Relaxed structures: VI2

In VI2, a fraction x of the I atoms was replaced by Br. Every composition used one cell of 12 atoms with 8 of these sites, and the atoms and the lattice relaxed.

VI2 (P-3m1), spin-polarized, relaxed in r2SCAN+D3(BJ) (our DFT code):
{"group": "P-3m1", "cell": {"a": 4.084, "c": 6.707}, "sites": [["I", "2d", "1/3", "2/3", 0.2376], ["V", "1a", 0, 0, 0]]}

VI2 (P-3m1), spin-polarized, relaxed in rVV10 (our DFT code):
{"group": "P-3m1", "cell": {"a": 4.126, "c": 6.569}, "sites": [["I", "2d", "1/3", "2/3", 0.2424], ["V", "1a", 0, 0, 0]]}

VI2 (P-3m1), spin-polarized, relaxed in BEEF-vdW (VASP):
{"group": "P-3m1", "cell": {"a": 4.164, "c": 7.088}, "sites": [["I", "2d", "1/3", "2/3", 0.2251], ["V", "1a", 0, 0, 0]]}

VI2 (P-3m1), spin-polarized, relaxed in r2SCAN+rVV10 (our DFT code):
{"group": "P-3m1", "cell": {"a": 4.082, "c": 6.696}, "sites": [["I", "2d", "1/3", "2/3", 0.2381], ["V", "1a", 0, 0, 0]]}

V4I5Br3 (Cm), spin-polarized, not the ground state, relaxed in rVV10 (our DFT code):
{"group": "Cm", "cell": {"a": 13.892, "b": 8.056, "c": 6.461, "beta": 91.79}, "sites": [["Br", "2a", 0.1644, 0, 0.7891], ["Br", "2a", 0.337, 0, 0.2244], ["Br", "2a", 0.3372, 0.5, 0.2153], ["I", "2a", 0.1638, 0.5, 0.7588], ["I", "4b", 0.0861, 0.2483, 0.2562], ["I", "4b", 0.4126, 0.2489, 0.7439], ["V", "2a", 0.4974, 0, 0.0036], ["V", "2a", 0.4997, 0.5, 0.9986], ["V", "4b", 0.2515, 0.2462, 0.0049]]}

V4I5Br3 (Cm), spin-polarized, not the ground state, relaxed in BEEF-vdW (VASP):
{"group": "Cm", "cell": {"a": 14.03, "b": 8.128, "c": 6.941, "beta": 91.98}, "sites": [["Br", "2a", 0.1636, 0, 0.804], ["Br", "2a", 0.3374, 0, 0.2084], ["Br", "2a", 0.3374, 0.5, 0.2002], ["I", "2a", 0.1627, 0.5, 0.7734], ["I", "4b", 0.0867, 0.2495, 0.24], ["I", "4b", 0.4127, 0.2493, 0.7619], ["V", "2a", 0.4976, 0, 0.0029], ["V", "2a", 0.4999, 0.5, 0.0006], ["V", "4b", 0.2513, 0.2465, 0.0034]]}

V4I3Br5 (Cm), spin-polarized, not the ground state, relaxed in rVV10 (our DFT code):
{"group": "Cm", "cell": {"a": 13.643, "b": 7.916, "c": 6.335, "beta": 92.18}, "sites": [["Br", "2a", 0.1632, 0.5, 0.7637], ["Br", "4b", 0.0874, 0.2515, 0.2208], ["Br", "4b", 0.4132, 0.2512, 0.7763], ["I", "2a", 0.1612, 0, 0.732], ["I", "2a", 0.3367, 0.5, 0.2673], ["I", "2a", 0.3379, 0, 0.2551], ["V", "2a", 0.0023, 0.5, 0.995], ["V", "2a", 0.4999, 0.5, 0.0011], ["V", "4b", 0.2488, 0.2537, 0.9958]]}

V4I3Br5 (Cm), spin-polarized, not the ground state, relaxed in BEEF-vdW (VASP):
{"group": "Cm", "cell": {"a": 13.781, "b": 7.988, "c": 6.797, "beta": 92.46}, "sites": [["Br", "2a", 0.1627, 0.5, 0.7807], ["Br", "4b", 0.088, 0.2507, 0.2055], ["Br", "4b", 0.4122, 0.251, 0.7909], ["I", "2a", 0.1613, 0, 0.7486], ["I", "2a", 0.3377, 0.5, 0.2493], ["I", "2a", 0.338, 0, 0.2393], ["V", "2a", 0.002, 0.5, 0.9963], ["V", "2a", 0.4999, 0.5, 0.9993], ["V", "4b", 0.2489, 0.2534, 0.9968]]}

V4I3Br5 (Cm), spin-polarized, not the ground state, relaxed in r2SCAN+rVV10 (our DFT code):
{"group": "Cm", "cell": {"a": 13.481, "b": 7.824, "c": 6.457, "beta": 92.41}, "sites": [["Br", "2a", 0.1629, 0.5, 0.7696], ["Br", "4b", 0.0879, 0.2511, 0.2158], ["Br", "4b", 0.4125, 0.2512, 0.7807], ["I", "2a", 0.161, 0, 0.7358], ["I", "2a", 0.3374, 0.5, 0.2627], ["I", "2a", 0.3381, 0, 0.2516], ["V", "2a", 0.0022, 0.5, 0.9952], ["V", "2a", 0.4999, 0.5, 0.0002], ["V", "4b", 0.2489, 0.2537, 0.996]]}

V4IBr7 (P3m1), spin-polarized, not the ground state, relaxed in rVV10 (our DFT code):
{"group": "P3m1", "cell": {"a": 7.765, "c": 6.139}, "sites": [["Br", "1a", 0, 0, 0.2491], ["Br", "3d", 0.0028, 0.5014, 0.2367], ["Br", "3d", 0.1656, 0.3312, 0.7651], ["I", "1c", "2/3", "1/3", 0.7329], ["V", "1b", "1/3", "2/3", 0.998], ["V", "3d", 0.3286, 0.1643, 0.0049]]}

V4IBr7 (P3m1), spin-polarized, not the ground state, relaxed in BEEF-vdW (VASP):
{"group": "P3m1", "cell": {"a": 7.839, "c": 6.581}, "sites": [["Br", "1b", "1/3", "2/3", 0.2315], ["Br", "3d", 0.1674, 0.3349, 0.7814], ["Br", "3d", 0.3321, 0.166, 0.2215], ["I", "1c", "2/3", "1/3", 0.7482], ["V", "1a", 0, 0, 0], ["V", "3d", 0.004, 0.502, 0.0039]]}

VBr2 (P-3m1), spin-polarized, relaxed in BEEF-vdW (VASP):
{"group": "P-3m1", "cell": {"a": 3.886, "c": 6.456}, "sites": [["Br", "2d", "1/3", "2/3", 0.7729], ["V", "1a", 0, 0, 0]]}
